InAl6PAs6 (Imm2)

InAl6PAs6 was modelled from GaAl6PAs6 (Imm2; itself made from AlAs by substitution) by replacing Ga by In.

Method
We optimised the atoms and lattice with plane-wave PBE in VASP, keeping the symmetry. We then ran r2SCAN (VASP) on the result. For comparison we relaxed it with the machine-learned potential PET-MAD-S 1.6.

Computing times, on virtual CPUs of a shared server
Method | k-points | One run
PBE (VASP) | 6×6×6 | 3.2 min on 2 CPUs
r2SCAN (VASP) | 6×6×6 | 18 min on 6 CPUs
PET-MAD-S 1.6 | n/a | under 1 s on 1 CPU
One run is the wall time to compute the 14-atom cell from scratch, at fixed geometry with those k-points, plus any analysis of its bands, orbitals and charges, which differs between methods.

The formation energy's elemental references include orthorhombic P.

Structure
The crystal is orthorhombic (Imm2). Its primitive cell in POSCAR format:
InAl6PAs6
1.0
0 4.074 0
4.074 0 0
-2.037 -2.037 -20.1645
Al P In As
6 1 1 6
Direct
0.9954 0.9954 0.9907
0.566 0.566 0.1319
0.7181 0.7181 0.4362
0.2889 0.2889 0.5777
0.8596 0.8596 0.7191
0.4301 0.4301 0.8602
0.4627 0.9627 0.9254
0.142 0.142 0.2841
0.0306 0.5306 0.0613
0.6008 0.1008 0.2016
0.1833 0.6833 0.3666
0.7535 0.2535 0.507
0.3242 0.8242 0.6484
0.8948 0.3948 0.7897

Stability
At 0 K, PET-MAD-S 1.6 finds no imaginary vibration in a supercell of 56 atoms.

Properties
Property | Method and value
Band gap (eV) | PBE gives 1.29, r2SCAN gives 1.62
Formation energy (eV/atom) | PBE gives −0.458, PET-MAD-S 1.6 gives −0.588
Volume per atom (Å³) | PBE gives 23.91, PET-MAD-S 1.6 gives 23.28
Bulk modulus (GPa) | PET-MAD-S 1.6 gives 68

In PBE the gap is direct; the valence edge is mainly As p.